Relaxed structures: PtSi2

In PtSi2, one Pt atom in 8 was replaced by Sn or Ir. All runs used one cell of 24 atoms, in which the atoms and the lattice relaxed.

PtSi2 (Pnnm), relaxed in r2SCAN+rVV10+SOC:
{"group": "Pnnm", "cell": {"a": 5.616, "b": 6.03, "c": 2.806}, "sites": [["Pt", "2a", 0, 0, 0], ["Si", "4g", 0.1628, 0.6228, 0]]}

Sn substituting for Pt in PtSi2 (Pnnm), 1 in 8, relaxed in r2SCAN:
{"group": "C2/m", "cell": {"a": 11.033, "b": 12.008, "c": 8.214, "beta": 132.16}, "sites": [["Pt", "2b", 0, 0.5, 0], ["Pt", "4g", 0, 0.2525, 0], ["Pt", "4h", 0, 0.1431, 0.5], ["Pt", "4h", 0, 0.3801, 0.5], ["Si", "4i", 0.1051, 0.5, 0.3756], ["Si", "4i", 0.1088, 0, 0.4189], ["Si", "8j", 0.106, 0.2542, 0.3722], ["Si", "8j", 0.2302, 0.375, 0.1281], ["Si", "8j", 0.2414, 0.1476, 0.1296], ["Sn", "2a", 0, 0, 0]]}

Sn substituting for Pt in PtSi2 (Pnnm), 1 in 8, relaxed in PBEsol:
{"group": "C2/m", "cell": {"a": 11.055, "b": 11.832, "c": 8.201, "beta": 132.33}, "sites": [["Pt", "2b", 0, 0.5, 0], ["Pt", "4g", 0, 0.2528, 0], ["Pt", "4h", 0, 0.1439, 0.5], ["Pt", "4h", 0, 0.3809, 0.5], ["Si", "4i", 0.1055, 0.5, 0.3749], ["Si", "4i", 0.1085, 0, 0.4167], ["Si", "8j", 0.1059, 0.2544, 0.371], ["Si", "8j", 0.2315, 0.3766, 0.1299], ["Si", "8j", 0.2424, 0.1483, 0.1299], ["Sn", "2a", 0, 0, 0]]}

Sn substituting for Pt in PtSi2 (Pnnm), 1 in 8, relaxed in r2SCAN+rVV10+SOC:
{"group": "C2/m", "cell": {"a": 11.007, "b": 11.952, "c": 8.194, "beta": 132.18}, "sites": [["Pt", "2b", 0, 0.5, 0], ["Pt", "4g", 0, 0.2526, 0], ["Pt", "4h", 0, 0.1435, 0.5], ["Pt", "4h", 0, 0.3803, 0.5], ["Si", "4i", 0.1054, 0.5, 0.3754], ["Si", "4i", 0.1081, 0, 0.4177], ["Si", "8j", 0.106, 0.2542, 0.3718], ["Si", "8j", 0.2307, 0.3754, 0.1285], ["Si", "8j", 0.2416, 0.1473, 0.13], ["Sn", "2a", 0, 0, 0]]}

Sn substituting for Pt in PtSi2 (Pnnm), 1 in 8, relaxed in HSE06:
{"group": "C2/m", "cell": {"a": 11.031, "b": 11.877, "c": 8.199, "beta": 132.25}, "sites": [["Pt", "2b", 0, 0.5, 0], ["Pt", "4g", 0, 0.2519, 0], ["Pt", "4h", 0, 0.1446, 0.5], ["Pt", "4h", 0, 0.381, 0.5], ["Si", "4i", 0.1057, 0.5, 0.3753], ["Si", "4i", 0.1084, 0, 0.4189], ["Si", "8j", 0.1059, 0.254, 0.3711], ["Si", "8j", 0.2307, 0.3759, 0.1294], ["Si", "8j", 0.2426, 0.1473, 0.13], ["Sn", "2a", 0, 0, 0]]}

Ir substituting for Pt in PtSi2 (Pnnm), 1 in 8, relaxed in r2SCAN:
{"group": "C2/m", "cell": {"a": 11.271, "b": 11.214, "c": 8.254, "beta": 132.99}, "sites": [["Ir", "2a", 0, 0, 0], ["Pt", "2b", 0, 0.5, 0], ["Pt", "4g", 0, 0.2505, 0], ["Pt", "4h", 0, 0.1249, 0.5], ["Pt", "4h", 0, 0.3749, 0.5], ["Si", "4i", 0.23, 0, 0.6211], ["Si", "4i", 0.2335, 0.5, 0.6282], ["Si", "8j", 0.1058, 0.1223, 0.8788], ["Si", "8j", 0.1084, 0.3746, 0.8789], ["Si", "8j", 0.2291, 0.2502, 0.6216]]}

Ir substituting for Pt in PtSi2 (Pnnm), 1 in 8, relaxed in PBEsol:
{"group": "C2/m", "cell": {"a": 11.279, "b": 11.113, "c": 8.232, "beta": 133.17}, "sites": [["Ir", "2a", 0, 0, 0], ["Pt", "2b", 0, 0.5, 0], ["Pt", "4g", 0, 0.2506, 0], ["Pt", "4h", 0, 0.125, 0.5], ["Pt", "4h", 0, 0.375, 0.5], ["Si", "4i", 0.2306, 0, 0.6219], ["Si", "4i", 0.2339, 0.5, 0.6293], ["Si", "8j", 0.1052, 0.1225, 0.8775], ["Si", "8j", 0.1086, 0.3745, 0.8784], ["Si", "8j", 0.2299, 0.2502, 0.6227]]}

Ir substituting for Pt in PtSi2 (Pnnm), 1 in 8, relaxed in r2SCAN+rVV10+SOC:
{"group": "C2/m", "cell": {"a": 11.246, "b": 11.177, "c": 8.234, "beta": 133.01}, "sites": [["Ir", "2a", 0, 0, 0], ["Pt", "2b", 0, 0.5, 0], ["Pt", "4g", 0, 0.2506, 0], ["Pt", "4h", 0, 0.1249, 0.5], ["Pt", "4h", 0, 0.3749, 0.5], ["Si", "4i", 0.2302, 0, 0.6216], ["Si", "4i", 0.2334, 0.5, 0.6281], ["Si", "8j", 0.1057, 0.1225, 0.8784], ["Si", "8j", 0.1082, 0.3746, 0.8784], ["Si", "8j", 0.2294, 0.2502, 0.622]]}

Ir substituting for Pt in PtSi2 (Pnnm), 1 in 8, relaxed in HSE06:
{"group": "C2/m", "cell": {"a": 11.26, "b": 11.116, "c": 8.234, "beta": 133.05}, "sites": [["Ir", "2a", 0, 0, 0], ["Pt", "2b", 0, 0.5, 0], ["Pt", "4g", 0, 0.2509, 0], ["Pt", "4h", 0, 0.1249, 0.5], ["Pt", "4h", 0, 0.375, 0.5], ["Si", "4i", 0.2305, 0, 0.6216], ["Si", "4i", 0.2338, 0.5, 0.6287], ["Si", "8j", 0.1052, 0.1223, 0.8779], ["Si", "8j", 0.1083, 0.3745, 0.8783], ["Si", "8j", 0.2296, 0.2502, 0.6221]]}
